Relaxed structures: Ag2CuSbS4

In Ag2CuSbS4, every Ag atom was replaced by Na or Au. Each began in the structure of Ag2CuSbS4, and the atoms and the lattice relaxed within its symmetry.

Ag2CuSbS4 (I-42m), relaxed in PBEsol (VASP):
{"group": "I-42m", "cell": {"a": 5.433, "c": 11.751}, "sites": [["Ag", "4d", 0, 0.5, 0.25], ["Cu", "2a", 0, 0, 0], ["S", "8i", 0.2378, 0.2378, 0.8842], ["Sb", "2b", 0, 0, 0.5]]}

Na2CuSbS4 (I-42m), relaxed in PBEsol (VASP):
{"group": "I-42m", "cell": {"a": 5.421, "c": 13.069}, "sites": [["Cu", "2a", 0, 0, 0], ["Na", "4d", 0, 0.5, 0.25], ["S", "8i", 0.2427, 0.2427, 0.8971], ["Sb", "2b", 0, 0, 0.5]]}

Au2CuSbS4 (I-42m), unstable to distortion according to a learned potential, relaxed in PBEsol (VASP):
{"group": "I-42m", "cell": {"a": 5.534, "c": 11.277}, "sites": [["Au", "4d", 0, 0.5, 0.25], ["Cu", "2a", 0, 0, 0], ["S", "8i", 0.2292, 0.2292, 0.8783], ["Sb", "2b", 0, 0, 0.5]]}

Au2CuSbS4 (I-42m), held on the lattice of Ag2CuSbS4, relaxed in r2SCAN (VASP):
{"group": "I-42m", "cell": {"a": 5.451, "c": 12.032}, "sites": [["Au", "4d", 0, 0.5, 0.25], ["Cu", "2a", 0, 0, 0], ["S", "8i", 0.2367, 0.2367, 0.8828], ["Sb", "2b", 0, 0, 0.5]]}

Au2CuSbS4 (I-42m), held on the lattice of Ag2CuSbS4, relaxed in PBEsol (VASP):
{"group": "I-42m", "cell": {"a": 5.433, "c": 11.751}, "sites": [["Au", "4d", 0, 0.5, 0.25], ["Cu", "2a", 0, 0, 0], ["S", "8i", 0.2297, 0.2297, 0.8791], ["Sb", "2b", 0, 0, 0.5]]}
